Relaxed structures: NiAgCu4Al2

Films of NiAgCu4Al2 with (11-20) faces were cut to different thicknesses. Each has the bulk's composition, and bare surfaces. The in-plane lattice was held at the bulk's, and all atoms relaxed.

NiAgCu4Al2 (R3m), relaxed in r2SCAN:
{"group": "R3m", "cell": {"a": 4.143, "c": 20.399}, "sites": [["Ag", "3a", 0, 0, 0.625], ["Al", "3a", 0, 0, 0.0029], ["Al", "3a", 0, 0, 0.4986], ["Cu", "3a", 0, 0, 0.1249], ["Cu", "3a", 0, 0, 0.244], ["Cu", "3a", 0, 0, 0.3756], ["Cu", "3a", 0, 0, 0.7541], ["Ni", "3a", 0, 0, 0.8749]]}

The (11-20) surface of NiAgCu4Al2 (R3m), 4.1 Å film, relaxed in r2SCAN:
16
Lattice="7.2082 0.0009 0 -2.3822 6.769 0 0 0 15.0654" pbc="T T F"
Ag 6.103 0.786 6.346
Al 5.904 3.458 6.262
Cu 3.692 4.728 6.31
Cu 1.409 1.883 6.435
Cu 0.979 4.389 6.516
Al 3.452 0.1 6.627
Cu -1.261 5.957 6.737
Ni 3.821 2.395 6.964
Ni 2.63 5.78 8.101
Cu -0.07 2.573 8.328
Al 2.261 3.484 8.438
Cu 2.17 1.004 8.55
Cu 0.218 5.268 8.63
Ag 4.912 4.17 8.72
Al 7.095 0.074 8.803
Cu 4.883 1.343 8.756

The (11-20) surface of NiAgCu4Al2 (R3m), 4.1 Å film, relaxed in PBEsol:
16
Lattice="7.1835 -0.0002 0 -2.375 6.7488 0 0 0 15.0654" pbc="T T F"
Al 5.899 3.438 6.289
Cu 3.684 4.747 6.328
Ag 6.067 0.782 6.36
Cu 1.374 1.85 6.459
Cu 1.021 4.357 6.512
Al 3.446 0.096 6.595
Cu -1.255 5.949 6.701
Ni 3.778 2.402 6.942
Ni 2.591 5.776 8.124
Cu -0.068 2.574 8.364
Al 2.258 3.47 8.471
Cu 2.208 0.982 8.553
Cu 0.186 5.224 8.607
Cu 4.872 1.372 8.737
Ag 4.88 4.156 8.705
Al 7.087 0.064 8.776

The (11-20) surface of NiAgCu4Al2 (R3m), 6.2 Å film, relaxed in r2SCAN:
24
Lattice="7.2082 0.0009 0 -2.3822 6.769 0 0 0 17.1308" pbc="T T F"
Ag 6.056 0.782 6.242
Al 5.928 3.392 6.325
Cu 3.507 4.93 6.489
Cu 1.078 4.244 6.595
Cu -1.217 5.929 6.554
Al 1.205 6.752 6.563
Cu 1.279 1.731 6.685
Ni 3.674 2.452 6.723
Al 0.017 0.171 8.565
Cu 2.563 0.919 8.565
Cu 4.97 1.565 8.565
Cu -0.057 2.759 8.565
Al 2.374 3.403 8.565
Ag 4.872 4.252 8.565
Cu 0.086 5.262 8.565
Ni 2.478 5.871 8.565
Cu 1.279 1.731 10.446
Ni 3.674 2.452 10.408
Cu 1.078 4.244 10.536
Cu 3.507 4.93 10.642
Cu -1.217 5.929 10.577
Al 1.205 6.752 10.568
Al 5.928 3.392 10.806
Ag 6.056 0.782 10.889

The (11-20) surface of NiAgCu4Al2 (R3m), 6.2 Å film, relaxed in PBEsol:
24
Lattice="7.1835 -0.0002 0 -2.375 6.7488 0 0 0 17.1308" pbc="T T F"
Ag 6.033 0.766 6.265
Al 5.902 3.368 6.332
Cu 3.488 4.908 6.487
Cu 1.071 4.222 6.597
Cu -1.229 5.905 6.55
Al 1.195 6.722 6.554
Cu 1.272 1.716 6.688
Ni 3.656 2.442 6.73
Al 0.037 0.186 8.565
Cu 2.584 0.929 8.565
Cu 4.971 1.582 8.565
Cu -0.05 2.77 8.565
Al 2.369 3.407 8.565
Ag 4.855 4.254 8.565
Cu 0.088 5.26 8.565
Ni 2.478 5.871 8.565
Cu 1.272 1.716 10.443
Ni 3.656 2.442 10.401
Cu 1.071 4.222 10.534
Cu 3.488 4.908 10.644
Cu -1.229 5.905 10.58
Al 1.195 6.722 10.577
Al 5.902 3.368 10.799
Ag 6.033 0.766 10.866

The (11-20) surface of NiAgCu4Al2 (R3m), 8.3 Å film, relaxed in r2SCAN:
32
Lattice="7.2082 0.0009 0 -2.3822 6.769 0 0 0 19.1961" pbc="T T F"
Ag 6.046 0.809 6.08
Al 5.898 3.395 6.336
Cu -1.125 5.87 6.523
Ni 3.618 2.473 6.614
Cu 1.045 4.239 6.587
Cu 3.508 4.981 6.573
Al 1.236 6.742 6.648
Cu 1.267 1.704 6.696
Al -0.013 0.112 8.353
Cu 4.864 1.581 8.425
Al 2.397 3.374 8.495
Cu -0.065 2.705 8.619
Ag 4.874 4.23 8.639
Cu 2.489 0.877 8.655
Cu 0.096 5.207 8.659
Ni 2.472 5.863 8.698
Cu 1.287 1.822 10.538
Ni 3.663 2.478 10.498
Cu 1.298 4.261 10.541
Ag 6.065 0.846 10.557
Cu -1.256 6.089 10.578
Al 1.206 6.758 10.701
Al -1.204 3.497 10.843
Cu 3.673 4.965 10.771
Al 2.427 3.358 12.548
Cu 0.076 5.088 12.5
Cu 2.236 0.855 12.61
Cu 4.699 1.596 12.623
Ni 2.427 5.857 12.582
Cu 0.066 2.485 12.673
Al 7.089 0.01 12.86
Ag 4.855 4.193 13.116

The (11-20) surface of NiAgCu4Al2 (R3m), 8.3 Å film, relaxed in PBEsol:
32
Lattice="7.1835 -0.0002 0 -2.375 6.7488 0 0 0 19.1961" pbc="T T F"
Ag 6.023 0.796 6.09
Al 5.881 3.367 6.362
Cu -1.135 5.85 6.518
Ni 3.588 2.471 6.622
Cu 1.055 4.212 6.576
Cu 3.498 4.967 6.58
Cu 1.247 1.698 6.7
Al 1.234 6.717 6.661
Al -0.018 0.115 8.348
Cu 4.854 1.576 8.417
Al 2.389 3.372 8.5
Cu -0.062 2.701 8.646
Ag 4.862 4.221 8.646
Cu 0.102 5.196 8.634
Cu 2.474 0.885 8.663
Ni 2.476 5.845 8.719
Ni 3.663 2.47 10.477
Cu 1.287 4.259 10.533
Cu -1.249 6.075 10.55
Ag 6.049 0.847 10.551
Cu 1.29 1.821 10.562
Al 1.201 6.747 10.696
Al -1.205 3.49 10.848
Cu 3.666 4.951 10.779
Al 2.421 3.343 12.535
Cu 0.06 5.072 12.496
Cu 2.243 0.838 12.62
Cu 4.685 1.593 12.616
Ni 2.4 5.845 12.575
Cu 0.052 2.475 12.679
Al 4.694 6.742 12.834
Ag 4.835 4.17 13.106

The (11-20) surface of NiAgCu4Al2 (R3m), 10.3 Å film, relaxed in r2SCAN:
40
Lattice="7.2082 0.0009 0 -2.3822 6.769 0 0 0 21.2615" pbc="T T F"
Al 5.886 3.372 6.242
Ag 5.99 0.79 6.252
Cu 3.493 4.924 6.516
Ni 3.618 2.451 6.634
Cu 1.019 4.224 6.626
Cu -1.174 5.828 6.551
Cu 1.289 1.64 6.654
Al 1.134 6.755 6.654
Al 7.18 0.033 8.455
Cu 4.749 1.538 8.537
Cu -0.065 2.615 8.488
Al 2.389 3.355 8.527
Ag 4.877 4.159 8.558
Ni 2.469 5.836 8.576
Cu 2.376 0.871 8.706
Cu 0.103 5.168 8.734
Al 3.708 0.033 10.631
Ag 6.102 1.014 10.631
Cu 1.292 1.938 10.631
Ni 3.68 2.593 10.631
Al -0.958 3.611 10.631
Cu 1.48 4.339 10.631
Cu 3.725 5.178 10.631
Cu -1.171 6.193 10.631
Cu 0.103 5.168 12.528
Cu 2.376 0.871 12.555
Cu 4.749 1.538 12.725
Al 2.389 3.355 12.735
Ag 4.877 4.159 12.704
Ni 2.469 5.836 12.686
Al 7.18 0.033 12.806
Cu -0.065 2.615 12.774
Cu 1.289 1.64 14.607
Ni 3.618 2.451 14.628
Cu 1.019 4.224 14.636
Al 1.134 6.755 14.608
Cu 3.493 4.924 14.746
Cu -1.174 5.828 14.71
Ag 5.99 0.79 15.01
Al 5.886 3.372 15.02

The (11-20) surface of NiAgCu4Al2 (R3m), 10.3 Å film, relaxed in PBEsol:
40
Lattice="7.1835 -0.0002 0 -2.375 6.7488 0 0 0 21.2615" pbc="T T F"
Ag 5.964 0.765 6.283
Al 5.853 3.338 6.252
Cu 3.465 4.893 6.517
Cu 1.007 4.188 6.629
Cu -1.192 5.798 6.554
Cu 1.27 1.621 6.661
Ni 3.588 2.43 6.651
Al 1.123 6.717 6.663
Al 7.163 0.03 8.471
Cu 4.737 1.534 8.546
Cu -0.075 2.609 8.493
Al 2.374 3.348 8.537
Ag 4.856 4.144 8.555
Ni 2.472 5.818 8.587
Cu 2.373 0.875 8.712
Cu 0.102 5.156 8.729
Al 3.719 0.06 10.631
Ag 6.103 1.04 10.631
Cu 1.303 1.967 10.631
Ni 3.687 2.609 10.631
Al -0.946 3.633 10.631
Cu 1.496 4.362 10.631
Cu 3.748 5.188 10.631
Cu -1.138 6.21 10.631
Cu 2.373 0.875 12.549
Cu 0.102 5.156 12.533
Cu 4.737 1.534 12.716
Al 2.374 3.348 12.725
Ag 4.856 4.144 12.706
Ni 2.472 5.818 12.674
Al 7.163 0.03 12.79
Cu -0.075 2.609 12.768
Cu 1.27 1.621 14.6
Ni 3.588 2.43 14.61
Cu 1.007 4.188 14.633
Al 1.123 6.717 14.599
Cu 3.465 4.893 14.745
Cu -1.192 5.798 14.708
Ag 5.964 0.765 14.979
Al 5.853 3.338 15.01
